Relaxed structures: InGa3N2As2

Films of InGa3N2As2 with (11-20) faces were cut to different thicknesses. Each has the bulk's composition, and bare surfaces. Indices refer to the conventional cell of the ordered crystal (P3m1). The in-plane lattice was held at the bulk's, and all atoms relaxed.

InGa3N2As2 (P3m1), relaxed in PBEsol:
{"group": "P3m1", "cell": {"a": 3.632, "c": 12.323}, "sites": [["As", "1b", "1/3", "2/3", 0.7806], ["As", "1c", "2/3", "1/3", 0.103], ["Ga", "1b", "1/3", "2/3", 0.4987], ["Ga", "1c", "2/3", "1/3", 0.3051], ["Ga", "1c", "2/3", "1/3", 0.6956], ["In", "1b", "1/3", "2/3", 0.9892], ["N", "1b", "1/3", "2/3", 0.3403], ["N", "1c", "2/3", "1/3", 0.5376]]}

The (11-20) surface of InGa3N2As2 (P3m1), 3.6 Å film, relaxed in PBEsol:
16
Lattice="12.3306 0 0 0 6.2889 0 0 0 14.8105" pbc="T T F"
As 11.157 5.172 5.896
As 2.477 0.992 5.952
In 0.081 0.851 6.952
Ga 9.086 5.444 7.101
Ga 6.33 0.811 7.311
N 8.174 0.757 7.269
N 5.392 5.521 7.256
Ga 3.542 5.608 7.314
Ga 3.542 2.464 7.496
N 8.174 3.901 7.541
Ga 6.33 3.956 7.5
N 5.392 2.377 7.554
Ga 9.086 2.3 7.71
In 0.081 3.996 7.858
As 11.157 2.027 8.914
As 2.477 4.136 8.859

The (11-20) surface of InGa3N2As2 (P3m1), 3.6 Å film, relaxed in r2SCAN:
16
Lattice="12.3248 0 0 0 6.3158 0 0 0 14.8105" pbc="T T F"
As 11.146 5.19 5.906
As 2.487 1.002 5.963
In 0.075 0.858 6.933
Ga 9.07 5.465 7.098
Ga 6.326 0.813 7.315
N 8.168 0.756 7.28
N 5.396 5.545 7.264
Ga 3.549 5.635 7.311
N 5.396 2.387 7.547
Ga 3.549 2.477 7.499
N 8.168 3.914 7.53
Ga 6.326 3.971 7.495
Ga 9.07 2.307 7.712
In 0.075 4.015 7.878
As 2.487 4.16 8.847
As 11.146 2.032 8.904

The (11-20) surface of InGa3N2As2 (P3m1), 5.4 Å film, relaxed in PBEsol:
24
Lattice="12.3306 0 0 0 6.2889 0 0 0 16.621" pbc="T T F"
As 11.076 4.916 5.879
As 2.735 1.301 5.994
In 0.188 0.736 6.385
Ga 3.682 5.524 6.704
N 8.132 0.976 6.817
N 5.533 5.356 6.8
Ga 8.945 5.551 6.902
Ga 6.299 0.78 6.983
As 11.221 1.931 8.311
Ga 3.516 1.988 8.311
Ga 8.709 2.147 8.311
N 5.537 2.153 8.311
As 2.437 4.193 8.311
Ga 6.172 4.227 8.311
N 8.207 4.204 8.311
In 12.069 4.343 8.311
Ga 6.299 0.78 9.638
Ga 8.945 5.551 9.719
N 8.132 0.976 9.804
N 5.533 5.356 9.821
Ga 3.682 5.524 9.917
In 0.188 0.736 10.236
As 2.735 1.301 10.627
As 11.076 4.916 10.742

The (11-20) surface of InGa3N2As2 (P3m1), 5.4 Å film, relaxed in r2SCAN:
24
Lattice="12.3248 0 0 0 6.3158 0 0 0 16.621" pbc="T T F"
As 11.063 4.948 5.873
As 2.737 1.292 5.994
In 0.177 0.748 6.362
Ga 3.686 5.543 6.691
N 8.127 0.967 6.828
N 5.532 5.389 6.809
Ga 8.931 5.567 6.893
Ga 6.296 0.789 6.978
As 11.225 1.94 8.311
Ga 3.514 2.018 8.311
Ga 8.719 2.143 8.311
N 5.535 2.154 8.311
As 2.448 4.223 8.311
N 8.204 4.225 8.311
Ga 6.175 4.251 8.311
In 12.063 4.349 8.311
Ga 6.296 0.789 9.643
Ga 8.931 5.567 9.728
N 8.127 0.967 9.793
N 5.532 5.389 9.812
Ga 3.686 5.543 9.93
In 0.177 0.748 10.259
As 2.737 1.292 10.627
As 11.063 4.948 10.748

The (11-20) surface of InGa3N2As2 (P3m1), 7.2 Å film, relaxed in PBEsol:
32
Lattice="12.3306 0 0 0 6.2889 0 0 0 18.4315" pbc="T T F"
As 11.013 4.984 5.704
As 2.73 1.263 5.813
In 0.175 0.728 6.32
Ga 3.661 5.595 6.788
N 5.495 5.418 6.999
N 8.169 0.87 7.096
Ga 9.018 5.473 7.073
Ga 6.342 0.773 7.25
In 12.241 4.29 7.959
Ga 3.559 2.063 8.058
As 11.231 1.972 8.228
N 5.542 2.178 8.318
As 2.519 4.212 8.335
Ga 6.171 4.17 8.275
N 8.182 4.166 8.315
Ga 8.763 2.157 8.37
N 8.182 1.021 10.117
As 2.519 1.068 10.097
N 5.542 5.322 10.114
Ga 8.763 5.302 10.062
Ga 6.171 1.026 10.156
As 11.231 5.116 10.204
Ga 3.559 5.207 10.374
In 12.241 1.146 10.473
Ga 6.342 3.918 11.182
N 8.169 4.014 11.336
N 5.495 2.274 11.432
Ga 9.018 2.329 11.358
Ga 3.661 2.451 11.644
In 0.175 3.873 12.111
As 2.73 4.407 12.618
As 11.013 1.839 12.727

The (11-20) surface of InGa3N2As2 (P3m1), 7.2 Å film, relaxed in r2SCAN:
32
Lattice="12.3248 0 0 0 6.3158 0 0 0 18.4315" pbc="T T F"
As 10.998 5.015 5.698
As 2.735 1.261 5.819
In 0.166 0.739 6.295
Ga 3.668 5.613 6.768
N 5.496 5.45 7.005
N 8.157 0.858 7.108
Ga 8.995 5.488 7.058
Ga 6.332 0.784 7.249
In 12.231 4.306 7.956
Ga 3.554 2.09 8.061
As 11.234 1.984 8.219
Ga 6.182 4.17 8.238
N 5.535 2.197 8.296
As 2.524 4.244 8.319
N 8.182 4.173 8.302
Ga 8.772 2.155 8.354
N 8.182 1.015 10.129
As 2.524 1.086 10.112
Ga 8.772 5.313 10.078
N 5.535 5.355 10.135
Ga 6.182 1.012 10.194
As 11.234 5.142 10.213
Ga 3.554 5.247 10.37
In 12.231 1.148 10.476
Ga 6.332 3.942 11.183
N 8.157 4.016 11.324
N 5.496 2.292 11.426
Ga 8.995 2.33 11.373
Ga 3.668 2.456 11.663
In 0.166 3.897 12.137
As 2.735 4.419 12.613
As 10.998 1.857 12.733

The (11-20) surface of InGa3N2As2 (P3m1), 9.1 Å film, relaxed in PBEsol:
40
Lattice="12.3306 0 0 0 6.2889 0 0 0 20.242" pbc="T T F"
As 10.966 4.962 5.705
As 2.797 1.263 5.787
In 0.202 0.71 6.163
Ga 3.726 5.564 6.686
N 5.533 5.389 7.051
N 8.175 0.887 7.153
Ga 9.024 5.493 7.158
Ga 6.358 0.748 7.308
In 12.213 4.288 7.94
As 11.206 1.965 8.017
Ga 3.567 2.035 8.075
As 2.504 4.186 8.163
N 5.547 2.17 8.423
Ga 6.168 4.199 8.442
Ga 8.749 2.157 8.482
N 8.181 4.18 8.467
In 0.092 1.147 10.121
As 2.686 1.063 10.121
Ga 6.126 1.197 10.121
N 8.124 1.159 10.121
Ga 3.624 5.157 10.121
N 5.601 5.177 10.121
As 11.135 5.192 10.121
Ga 8.641 5.292 10.121
N 5.547 2.17 11.819
Ga 8.749 2.157 11.76
Ga 6.168 4.199 11.801
N 8.181 4.18 11.775
As 2.504 4.186 12.079
Ga 3.567 2.035 12.167
As 11.206 1.965 12.225
In 12.213 4.288 12.302
Ga 6.358 0.748 12.934
N 8.175 0.887 13.089
Ga 9.024 5.493 13.084
N 5.533 5.389 13.191
Ga 3.726 5.564 13.556
In 0.202 0.71 14.079
As 2.797 1.263 14.455
As 10.966 4.962 14.537
